Relaxed structures: TaNbC

In TaNbC, one C atom in 8 (next to 4 Nb and 2 Ta) was replaced by O or P. All runs used one cell of 24 atoms, in which the atoms and the lattice relaxed.

TaNbC (P2/m), relaxed in PBEsol (VASP):
{"group": "P2/m", "cell": {"a": 4.937, "b": 3.102, "c": 5.372, "beta": 90.08}, "sites": [["C", "1a", 0, 0, 0], ["C", "1f", 0, 0.5, 0.5], ["Nb", "2n", 0.252, 0.5, 0.1666], ["Ta", "2m", 0.2511, 0, 0.6672]]}

O substituting for C (next to 4 Nb and 2 Ta) in TaNbC (P2/m), 1 in 8, relaxed in PBEsol (VASP):
{"group": "C2/m", "cell": {"a": 9.817, "b": 12.414, "c": 7.271, "beta": 132.24}, "sites": [["C", "2b", 0, 0.5, 0], ["C", "4g", 0, 0.25, 0], ["C", "8j", 0.2498, 0.1249, 0.5001], ["Nb", "8j", 0.2086, 0.3749, 0.1653], ["Nb", "8j", 0.2105, 0.1267, 0.1672], ["O", "2a", 0, 0, 0], ["Ta", "4i", 0.041, 0.5, 0.3332], ["Ta", "4i", 0.042, 0, 0.3402], ["Ta", "8j", 0.0414, 0.2507, 0.3339]]}

P substituting for C (next to 4 Nb and 2 Ta) in TaNbC (P2/m), 1 in 8, relaxed in PBEsol (VASP):
{"group": "C2/m", "cell": {"a": 9.917, "b": 12.551, "c": 7.359, "beta": 132.28}, "sites": [["C", "2b", 0, 0.5, 0], ["C", "4g", 0, 0.2504, 0], ["C", "8j", 0.2487, 0.3744, 0.4963], ["Nb", "8j", 0.0428, 0.3756, 0.8373], ["Nb", "8j", 0.0434, 0.133, 0.8209], ["P", "2a", 0, 0, 0], ["Ta", "4i", 0.1909, 0.5, 0.643], ["Ta", "4i", 0.2097, 0, 0.6681], ["Ta", "8j", 0.2114, 0.2516, 0.6696]]}
